InGaSe3 (R-3c)

This crystal was derived from InAlO3 (R-3c; itself made from LaAlO3 by substitution) by replacing O by Se, then replacing Al by Ga.

Method
PBE: plane-wave DFT (VASP), gave the structure
SevenNet-l3i5: machine-learned potential, relaxed for itself

Computing times, on virtual CPUs of a shared server
Method | k-points | One run
PBE (VASP) | 5×5×5 | not given
rSCAN (GPAW) | 5×5×5 | 5.7 min on 2 CPUs
SevenNet-l3i5 | n/a | under 1 s on 1 CPU
One run is the wall time to compute the 10-atom cell from scratch, at fixed geometry with those k-points, plus any analysis of its bands, orbitals and charges, which differs between methods.

A machine-learned potential finds that this structure, once disturbed, distorts and gains at least 139 meV per atom.

Properties
Formation energy (eV/atom): PBE gives −0.312, SevenNet-l3i5 gives −0.306
Volume per atom (Å³): PBE gives 24.58, SevenNet-l3i5 gives 25.11

It has no band gap in PBE.

Stability
At 0 K, SevenNet-l3i5 finds it unstable against strain.

Structure
The crystal is trigonal, R-3c (No. 167, hexagonal axes), with a = 6.901 Å, c = 17.881 Å. Its sites are Se 18e (0, 0.6237, 1/4); Ga 6b (0, 0, 0); In 6a (0, 0, 1/4). In has 3 Se at 2.60 Å; Ga has 6 Se at 2.63 Å.